Crystal record: NiCrSb2 (P63/mmc)

NiCrSb2 was built from NiWP2 (P63/mmc) by replacing P by Sb, then replacing W by Cr.

Our DFT code relaxed the cell in r2SCAN, with our DFT code's soft PAW datasets, plane waves to 500 eV, Gaussian smearing of 0.1 eV. A copy was also relaxed with the hybrid HSE06 (our DFT code) and PBEsol (our DFT code).

Computing times, on virtual CPUs of a shared AMD EPYC server
Method | k-points | One run
r2SCAN (our DFT code) | 12×12×3 | 94 s on 1 CPU
PBEsol (our DFT code) | 12×12×3 | 56 s on 1 CPU
SCAN (VASP) | 12×12×3 | not given
HSE06 (our DFT code) | 10×10×3 | 45 s on 16 CPUs
PBEsol+DMFT (w2dynamics) | 10×10×4 | not given
One run is the wall time to compute the 8-atom cell from scratch, at fixed geometry with those k-points, plus any analysis of its bands, orbitals and charges, which differs between methods. DMFT's k-points and times are for primitive cells, which can have fewer atoms, and one run covers its bands and all the iterations of its loop.

r2SCAN tends to overstate a metal's moments. HSE06 tends to make a metal's bands too wide and its moments too large, so a GGA is often nearer to measurement. The density of states is a broadened average over interpolated bands, and can be 20% or more from the value at the Fermi level itself. Bulk NiCrSb2 was computed with parallel spins. At its relaxed geometry under PBEsol, the lower of two antiparallel starts ends about 45 meV per magnetic atom lower, so the moment, gap and stability given are not the ground state's. That test may not hold for r2SCAN, which finds much larger moments.

The crystal is hexagonal (P63/mmc). Its primitive cell in fractional coordinates:
a, b, c = 3.982, 3.982, 11.574 Å; α, β, γ = 90°, 90°, 120°
Sb 0.3333 0.6667 0.1051
Sb 0.6667 0.3333 0.8949
Sb 0.6667 0.3333 0.6051
Sb 0.3333 0.6667 0.3949
Ni 0 0 0
Ni 0 0 0.5
Cr 0 0 0.25
Cr 0 0 0.75

Formation energy (eV/atom): r2SCAN gives −0.028, HSE06 gives −0.145, PBEsol gives 0.069
Spin moment per atom (μB): r2SCAN gives 0.96, HSE06 gives 1.14, PBEsol gives 0.53
Volume per atom (Å³): r2SCAN gives 19.87, HSE06 gives 20.50, PBEsol gives 18.00
Bulk modulus (GPa): r2SCAN gives 70, HSE06 gives 74, PBEsol gives 78
Density of states at E_F (states/eV per atom): r2SCAN gives 0.55, HSE06 gives 0.34, PBEsol gives 0.81

It has no band gap in r2SCAN, and the states at the Fermi level are mainly Sb p, Cr d and Ni d. It has none in HSE06 either. Dynamical mean-field theory (PBEsol+DMFT in w2dynamics; U = 4.5 eV and J = 0.7 eV on Cr d; U = 8.5 eV and J = 0.93 eV on Ni d; a static U of 2 eV on Sb p) describes the paramagnet at 600 K. Such results depend on U and J, and some true Mott insulators stay metals. The paramagnet is a bad metal, in which d electrons of Cr scatter too strongly to form quasiparticles, so it has no mass enhancement. It has unscreened d moments of up to 4.0 μB.

At 0 K, PBEsol finds no imaginary vibration at the zone centre.